Crystal record: Cd4SnS3Se2 (Imm2)

Cd4SnS3Se2 was built from Pb4SnS3Se2 (Imm2; itself made from PbS by substitution) by replacing Pb by Cd.

PBEsol: plane-wave DFT (our DFT code), gave the structure
HSE06: hybrid DFT (our DFT code), relaxed for itself
PET-OMAD-S: machine-learned potential, relaxed for itself
r2SCAN: meta-GGA DFT (our DFT code), relaxed for itself

Computing times, on virtual CPUs of a shared AMD EPYC server
Method | k-points | One run
PBEsol (our DFT code) | 8×8×8 | 2.8 min on 1 CPU
MVS (VASP) | 8×8×8 | not given
r2SCAN (our DFT code) | 8×8×8 | 81 s on 2 CPUs
HSE06 (our DFT code) | 8×8×8 | 1.7 min on 16 CPUs
HISS (our DFT code) | 8×8×8 | 1.9 min on 16 CPUs
HSE06 (VASP) | 5×5×5 | not given
PET-OMAD-S | n/a | under 1 s on 1 CPU
One run is the wall time to compute the 10-atom cell from scratch, at fixed geometry with those k-points, plus any analysis of its bands, orbitals and charges, which differs between methods.

The formation energy's elemental references include the S8 molecule. HSE06 tends to make a metal's bands too wide and its moments too large, so a GGA is often nearer to measurement. The density of states is a broadened average over interpolated bands, and can be 20% or more from the value at the Fermi level itself.

Property | PBEsol | HSE06 | PET-OMAD-S | r2SCAN
Formation energy (eV/atom) | −0.511 | −0.567 | −0.498 | −0.638
Volume per atom (Å³) | 21.38 | 22.15 | 21.43 | 22.10
Bulk modulus (GPa) | 73 | n/a | 69 | 71
Density of states at E_F (states/eV per atom) | 0.14 | 0.08 | n/a | 0.11
Shear modulus (GPa) | 33 | n/a | 30 | 32
Debye temperature from elasticity (K) | 271 | n/a | 261 | 271
Highest phonon at Γ (cm⁻¹) | 231 | n/a | 225 | 241

It has no band gap in PBEsol. It has none in HSE06 or HISS either.

At 0 K, PBEsol finds no imaginary vibration at the zone centre.

Orthorhombic, Imm2 (No. 44), with a = 3.936 Å, b = 5.542 Å, c = 19.603 Å
S 2b (1/2, 0, 0.1001), 2b (0, 1/2, 0.2058), 2b (0, 1/2, 0.4004)
Se 2b (1/2, 0, 0.4969), 2b (1/2, 0, 0.2974)
Sn 2a (0, 0, 0.6059)
Cd 2a (0, 0, 0.9966), 2a (0, 0, 0.1953), 2a (0, 0, 0.8048), 2a (0, 0, 0.3968)